Relaxed structures: ZnSiO3

Biaxial strain was applied to ZnSiO3 in the (100) plane. Positive strain is tensile. The atoms and the rest of the lattice relaxed, so that the only stress is the imposed one.

ZnSiO3 (Ibam), -2% biaxial strain in the (100) plane, relaxed in PBEsol (VASP):
{"group": "Ibam", "cell": {"a": 9.332, "b": 10.699, "c": 5.387}, "sites": [["O", "8f", 0.1929, 0.5, 0.25], ["O", "8j", 0.1099, 0.1269, 0.5], ["O", "8j", 0.1129, 0.3008, 0], ["Si", "8j", 0.2234, 0.4185, 0], ["Zn", "8g", 0, 0.2158, 0.25]]}

ZnSiO3 (Ibam), -1% biaxial strain in the (100) plane, relaxed in PBEsol (VASP):
{"group": "Ibam", "cell": {"a": 9.354, "b": 10.808, "c": 5.441}, "sites": [["O", "8f", 0.2097, 0.5, 0.25], ["O", "8j", 0.107, 0.1379, 0.5], ["O", "8j", 0.1101, 0.3111, 0], ["Si", "8j", 0.2316, 0.4189, 0], ["Zn", "8g", 0, 0.2264, 0.25]]}

ZnSiO3 (Ibam), +1% biaxial strain in the (100) plane, relaxed in PBEsol (VASP):
{"group": "Ibam", "cell": {"a": 9.215, "b": 11.027, "c": 5.551}, "sites": [["O", "8f", 0.2464, 0.5, 0.25], ["O", "8j", 0.1035, 0.1599, 0], ["O", "8j", 0.1036, 0.3358, 0.5], ["Si", "8j", 0.2483, 0.4209, 0.5], ["Zn", "8g", 0, 0.2479, 0.25]]}

ZnSiO3 (Ibam), +2% biaxial strain in the (100) plane, relaxed in PBEsol (VASP):
{"group": "Ibam", "cell": {"a": 9.049, "b": 11.136, "c": 5.606}, "sites": [["O", "8f", 0.2474, 0.5, 0.25], ["O", "8j", 0.1013, 0.1589, 0], ["O", "8j", 0.1014, 0.3381, 0.5], ["Si", "8j", 0.2488, 0.4226, 0.5], ["Zn", "8g", 0, 0.2486, 0.25]]}

ZnSiO3 (Ibam), +2% biaxial strain in the (100) plane, other dimensions held, relaxed in PBEsol (VASP):
{"group": "Ibam", "cell": {"a": 9.373, "b": 11.136, "c": 5.606}, "sites": [["O", "8f", 0.2487, 0.5, 0.25], ["O", "8j", 0.1054, 0.3364, 0], ["O", "8j", 0.1054, 0.1621, 0.5], ["Si", "8j", 0.2494, 0.4206, 0], ["Zn", "8g", 0, 0.2493, 0.25]]}
